Relaxed structures: SnGe5Si2

In SnGe5Si2, one Sn atom in 4 was replaced by As or Sb. All runs used one cell of 32 atoms, in which the atoms and the lattice relaxed.

SnGe5Si2 (P3m1), relaxed in rev-vdW-DF2 (VASP):
{"group": "P3m1", "cell": {"a": 4.079, "c": 13.457}, "sites": [["Ge", "1a", 0, 0, 0.1024], ["Ge", "1a", 0, 0, 0.4036], ["Ge", "1a", 0, 0, 0.9187], ["Ge", "1b", "1/3", "2/3", 0.1645], ["Ge", "1c", "2/3", "1/3", 0.6404], ["Si", "1a", 0, 0, 0.584], ["Si", "1b", "1/3", "2/3", 0.3466], ["Sn", "1c", "2/3", "1/3", 0.8399]]}

SnGe5Si2 (P3m1), relaxed in rSCAN (VASP):
{"group": "P3m1", "cell": {"a": 4.044, "c": 13.313}, "sites": [["Ge", "1a", 0, 0, 0.1019], ["Ge", "1a", 0, 0, 0.4035], ["Ge", "1a", 0, 0, 0.9186], ["Ge", "1b", "1/3", "2/3", 0.6412], ["Ge", "1c", "2/3", "1/3", 0.1635], ["Si", "1a", 0, 0, 0.5844], ["Si", "1c", "2/3", "1/3", 0.3459], ["Sn", "1b", "1/3", "2/3", 0.8411]]}

As substituting for Sn in SnGe5Si2 (P3m1), 1 in 4, relaxed in r2SCAN (VASP):
{"group": "P3m1", "cell": {"a": 8.039, "c": 13.251}, "sites": [["As", "1a", 0, 0, 0.8426], ["Ge", "1a", 0, 0, 0.644], ["Ge", "1b", "1/3", "2/3", 0.1047], ["Ge", "1b", "1/3", "2/3", 0.4023], ["Ge", "1b", "1/3", "2/3", 0.9217], ["Ge", "1c", "2/3", "1/3", 0.1608], ["Ge", "3d", 0.0011, 0.5005, 0.6399], ["Ge", "3d", 0.1664, 0.3328, 0.1648], ["Ge", "3d", 0.3256, 0.1628, 0.9162], ["Ge", "3d", 0.3302, 0.1651, 0.1014], ["Ge", "3d", 0.3323, 0.1661, 0.4043], ["Si", "1b", "1/3", "2/3", 0.5827], ["Si", "1c", "2/3", "1/3", 0.346], ["Si", "3d", 0.1663, 0.3325, 0.347], ["Si", "3d", 0.3333, 0.1667, 0.5859], ["Sn", "3d", 0.0043, 0.5021, 0.839]]}

As substituting for Sn in SnGe5Si2 (P3m1), 1 in 4, relaxed in PBEsol (GPAW):
{"group": "P3m1", "cell": {"a": 8.05, "c": 13.24}, "sites": [["As", "1a", 0, 0, 0.8421], ["Ge", "1a", 0, 0, 0.6452], ["Ge", "1b", "1/3", "2/3", 0.1054], ["Ge", "1b", "1/3", "2/3", 0.4018], ["Ge", "1b", "1/3", "2/3", 0.9219], ["Ge", "1c", "2/3", "1/3", 0.1604], ["Ge", "3d", 0.0014, 0.5007, 0.64], ["Ge", "3d", 0.1663, 0.3325, 0.1647], ["Ge", "3d", 0.3267, 0.1633, 0.9154], ["Ge", "3d", 0.3302, 0.1651, 0.1011], ["Ge", "3d", 0.3322, 0.1661, 0.4045], ["Si", "1b", "1/3", "2/3", 0.5827], ["Si", "1c", "2/3", "1/3", 0.3464], ["Si", "3d", 0.1661, 0.3323, 0.3473], ["Si", "3d", 0.3333, 0.1666, 0.5866], ["Sn", "3d", 0.005, 0.5025, 0.8385]]}

As substituting for Sn in SnGe5Si2 (P3m1), 1 in 4, relaxed in rev-vdW-DF2 (VASP):
{"group": "P3m1", "cell": {"a": 8.131, "c": 13.417}, "sites": [["As", "1a", 0, 0, 0.8417], ["Ge", "1a", 0, 0, 0.6441], ["Ge", "1b", "1/3", "2/3", 0.1053], ["Ge", "1b", "1/3", "2/3", 0.4023], ["Ge", "1b", "1/3", "2/3", 0.9219], ["Ge", "1c", "2/3", "1/3", 0.1611], ["Ge", "3d", 0.0014, 0.5007, 0.6395], ["Ge", "3d", 0.1663, 0.3326, 0.1655], ["Ge", "3d", 0.3266, 0.1633, 0.9157], ["Ge", "3d", 0.3301, 0.165, 0.1014], ["Ge", "3d", 0.3323, 0.1661, 0.4046], ["Si", "1b", "1/3", "2/3", 0.5823], ["Si", "1c", "2/3", "1/3", 0.3464], ["Si", "3d", 0.1662, 0.3324, 0.3474], ["Si", "3d", 0.3335, 0.1668, 0.5858], ["Sn", "3d", 0.005, 0.5025, 0.8383]]}

As substituting for Sn in SnGe5Si2 (P3m1), 1 in 4, relaxed in rSCAN (VASP):
{"group": "P3m1", "cell": {"a": 8.055, "c": 13.281}, "sites": [["As", "1a", 0, 0, 0.8426], ["Ge", "1a", 0, 0, 0.6439], ["Ge", "1b", "1/3", "2/3", 0.1047], ["Ge", "1b", "1/3", "2/3", 0.4024], ["Ge", "1b", "1/3", "2/3", 0.9215], ["Ge", "1c", "2/3", "1/3", 0.1608], ["Ge", "3d", 0.0011, 0.5006, 0.6401], ["Ge", "3d", 0.1664, 0.3328, 0.1648], ["Ge", "3d", 0.3258, 0.1629, 0.9161], ["Ge", "3d", 0.3303, 0.1651, 0.1013], ["Ge", "3d", 0.3324, 0.1662, 0.4043], ["Si", "1b", "1/3", "2/3", 0.5828], ["Si", "1c", "2/3", "1/3", 0.3459], ["Si", "3d", 0.1663, 0.3325, 0.3469], ["Si", "3d", 0.3334, 0.1667, 0.5858], ["Sn", "3d", 0.0043, 0.5021, 0.8391]]}

Sb substituting for Sn in SnGe5Si2 (P3m1), 1 in 4, relaxed in r2SCAN (VASP):
{"group": "P3m1", "cell": {"a": 8.077, "c": 13.299}, "sites": [["Ge", "1a", 0, 0, 0.6357], ["Ge", "1b", "1/3", "2/3", 0.1047], ["Ge", "1b", "1/3", "2/3", 0.4022], ["Ge", "1b", "1/3", "2/3", 0.9215], ["Ge", "1c", "2/3", "1/3", 0.1639], ["Ge", "3d", 0.0011, 0.5006, 0.639], ["Ge", "3d", 0.1668, 0.3335, 0.1651], ["Ge", "3d", 0.332, 0.166, 0.1042], ["Ge", "3d", 0.3328, 0.1664, 0.4031], ["Ge", "3d", 0.3401, 0.1701, 0.92], ["Sb", "1a", 0, 0, 0.8412], ["Si", "1b", "1/3", "2/3", 0.5824], ["Si", "1c", "2/3", "1/3", 0.3469], ["Si", "3d", 0.1665, 0.333, 0.347], ["Si", "3d", 0.3353, 0.1677, 0.5838], ["Sn", "3d", 0.005, 0.5025, 0.8383]]}

Sb substituting for Sn in SnGe5Si2 (P3m1), 1 in 4, relaxed in PBEsol (GPAW):
{"group": "P3m1", "cell": {"a": 8.084, "c": 13.292}, "sites": [["Ge", "1a", 0, 0, 0.6367], ["Ge", "1b", "1/3", "2/3", 0.1051], ["Ge", "1b", "1/3", "2/3", 0.4018], ["Ge", "1b", "1/3", "2/3", 0.9215], ["Ge", "1c", "2/3", "1/3", 0.1637], ["Ge", "3d", 0.0014, 0.5007, 0.639], ["Ge", "3d", 0.1667, 0.3334, 0.165], ["Ge", "3d", 0.332, 0.166, 0.1041], ["Ge", "3d", 0.3327, 0.1664, 0.4032], ["Ge", "3d", 0.341, 0.1705, 0.9193], ["Sb", "1a", 0, 0, 0.8413], ["Si", "1b", "1/3", "2/3", 0.5824], ["Si", "1c", "2/3", "1/3", 0.3472], ["Si", "3d", 0.1664, 0.3328, 0.3473], ["Si", "3d", 0.3352, 0.1676, 0.5844], ["Sn", "3d", 0.0057, 0.5028, 0.8377]]}

Sb substituting for Sn in SnGe5Si2 (P3m1), 1 in 4, relaxed in rev-vdW-DF2 (VASP):
{"group": "P3m1", "cell": {"a": 8.169, "c": 13.472}, "sites": [["Ge", "1a", 0, 0, 0.6361], ["Ge", "1b", "1/3", "2/3", 0.1053], ["Ge", "1b", "1/3", "2/3", 0.4021], ["Ge", "1b", "1/3", "2/3", 0.9217], ["Ge", "1c", "2/3", "1/3", 0.1644], ["Ge", "3d", 0.0013, 0.5007, 0.6384], ["Ge", "3d", 0.1667, 0.3334, 0.1657], ["Ge", "3d", 0.332, 0.166, 0.1042], ["Ge", "3d", 0.3328, 0.1664, 0.4035], ["Ge", "3d", 0.3416, 0.1708, 0.9196], ["Sb", "1a", 0, 0, 0.8412], ["Si", "1b", "1/3", "2/3", 0.5819], ["Si", "1c", "2/3", "1/3", 0.3473], ["Si", "3d", 0.1664, 0.3328, 0.3473], ["Si", "3d", 0.3352, 0.1676, 0.5838], ["Sn", "3d", 0.0059, 0.503, 0.8375]]}

Sb substituting for Sn in SnGe5Si2 (P3m1), 1 in 4, relaxed in rSCAN (VASP):
{"group": "P3m1", "cell": {"a": 8.094, "c": 13.331}, "sites": [["Ge", "1a", 0, 0, 0.6358], ["Ge", "1b", "1/3", "2/3", 0.1045], ["Ge", "1b", "1/3", "2/3", 0.4023], ["Ge", "1b", "1/3", "2/3", 0.9212], ["Ge", "1c", "2/3", "1/3", 0.1639], ["Ge", "3d", 0.0011, 0.5005, 0.6391], ["Ge", "3d", 0.1668, 0.3336, 0.1651], ["Ge", "3d", 0.332, 0.166, 0.1042], ["Ge", "3d", 0.3328, 0.1664, 0.4031], ["Ge", "3d", 0.3402, 0.1701, 0.9199], ["Sb", "1a", 0, 0, 0.8413], ["Si", "1b", "1/3", "2/3", 0.5825], ["Si", "1c", "2/3", "1/3", 0.3468], ["Si", "3d", 0.1665, 0.333, 0.3469], ["Si", "3d", 0.3353, 0.1676, 0.5838], ["Sn", "3d", 0.0049, 0.5025, 0.8384]]}
